Relaxed structures: MgZnO2

Hydrostatic pressure was applied to MgZnO2. The atoms and the lattice relaxed at each pressure.

MgZnO2 (P-6m2), relaxed in LDA (SIESTA):
{"group": "P-6m2", "cell": {"a": 3.444, "c": 4.228}, "sites": [["Mg", "1a", 0, 0, 0], ["O", "1b", 0, 0, 0.5], ["O", "1c", "1/3", "2/3", 0], ["Zn", "1d", "1/3", "2/3", 0.5]]}

MgZnO2 (P-6m2), at 2 GPa, relaxed in r2SCAN (VASP):
{"group": "P-6m2", "cell": {"a": 3.457, "c": 4.256}, "sites": [["Mg", "1a", 0, 0, 0], ["O", "1b", 0, 0, 0.5], ["O", "1c", "1/3", "2/3", 0], ["Zn", "1d", "1/3", "2/3", 0.5]]}

MgZnO2 (P-6m2), at 2 GPa, relaxed in PBEsol (Quantum ESPRESSO):
{"group": "P-6m2", "cell": {"a": 3.457, "c": 4.262}, "sites": [["Mg", "1a", 0, 0, 0], ["O", "1b", 0, 0, 0.5], ["O", "1c", "1/3", "2/3", 0], ["Zn", "1d", "1/3", "2/3", 0.5]]}

MgZnO2 (P-6m2), at 2 GPa, relaxed in PBEsol+D3(BJ) (GPAW):
{"group": "P-6m2", "cell": {"a": 3.44, "c": 4.229}, "sites": [["Mg", "1a", 0, 0, 0], ["O", "1b", 0, 0, 0.5], ["O", "1c", "1/3", "2/3", 0], ["Zn", "1d", "1/3", "2/3", 0.5]]}

MgZnO2 (P-6m2), at 2 GPa, relaxed in LDA (SIESTA):
{"group": "P-6m2", "cell": {"a": 3.429, "c": 4.21}, "sites": [["Mg", "1a", 0, 0, 0], ["O", "1b", 0, 0, 0.5], ["O", "1c", "1/3", "2/3", 0], ["Zn", "1d", "1/3", "2/3", 0.5]]}

MgZnO2 (P-6m2), at 4 GPa, relaxed in r2SCAN (VASP):
{"group": "P-6m2", "cell": {"a": 3.443, "c": 4.237}, "sites": [["Mg", "1a", 0, 0, 0], ["O", "1b", 0, 0, 0.5], ["O", "1c", "1/3", "2/3", 0], ["Zn", "1d", "1/3", "2/3", 0.5]]}

MgZnO2 (P-6m2), at 4 GPa, relaxed in PBEsol (Quantum ESPRESSO):
{"group": "P-6m2", "cell": {"a": 3.442, "c": 4.243}, "sites": [["Mg", "1a", 0, 0, 0], ["O", "1b", 0, 0, 0.5], ["O", "1c", "1/3", "2/3", 0], ["Zn", "1d", "1/3", "2/3", 0.5]]}

MgZnO2 (P-6m2), at 4 GPa, relaxed in PBEsol+D3(BJ) (GPAW):
{"group": "P-6m2", "cell": {"a": 3.425, "c": 4.212}, "sites": [["Mg", "1a", 0, 0, 0], ["O", "1b", 0, 0, 0.5], ["O", "1c", "1/3", "2/3", 0], ["Zn", "1d", "1/3", "2/3", 0.5]]}

MgZnO2 (P-6m2), at 4 GPa, relaxed in LDA (SIESTA):
{"group": "P-6m2", "cell": {"a": 3.415, "c": 4.194}, "sites": [["Mg", "1a", 0, 0, 0], ["O", "1b", 0, 0, 0.5], ["O", "1c", "1/3", "2/3", 0], ["Zn", "1d", "1/3", "2/3", 0.5]]}

MgZnO2 (P-6m2), at 8 GPa, relaxed in r2SCAN (VASP):
{"group": "P-6m2", "cell": {"a": 3.418, "c": 4.204}, "sites": [["Mg", "1a", 0, 0, 0], ["O", "1b", 0, 0, 0.5], ["O", "1c", "1/3", "2/3", 0], ["Zn", "1d", "1/3", "2/3", 0.5]]}

MgZnO2 (P-6m2), at 8 GPa, relaxed in PBEsol (Quantum ESPRESSO):
{"group": "P-6m2", "cell": {"a": 3.416, "c": 4.208}, "sites": [["Mg", "1a", 0, 0, 0], ["O", "1b", 0, 0, 0.5], ["O", "1c", "1/3", "2/3", 0], ["Zn", "1d", "1/3", "2/3", 0.5]]}

MgZnO2 (P-6m2), at 8 GPa, relaxed in PBEsol+D3(BJ) (GPAW):
{"group": "P-6m2", "cell": {"a": 3.399, "c": 4.179}, "sites": [["Mg", "1a", 0, 0, 0], ["O", "1b", 0, 0, 0.5], ["O", "1c", "1/3", "2/3", 0], ["Zn", "1d", "1/3", "2/3", 0.5]]}

MgZnO2 (P-6m2), at 8 GPa, relaxed in LDA (SIESTA):
{"group": "P-6m2", "cell": {"a": 3.391, "c": 4.164}, "sites": [["Mg", "1a", 0, 0, 0], ["O", "1b", 0, 0, 0.5], ["O", "1c", "1/3", "2/3", 0], ["Zn", "1d", "1/3", "2/3", 0.5]]}
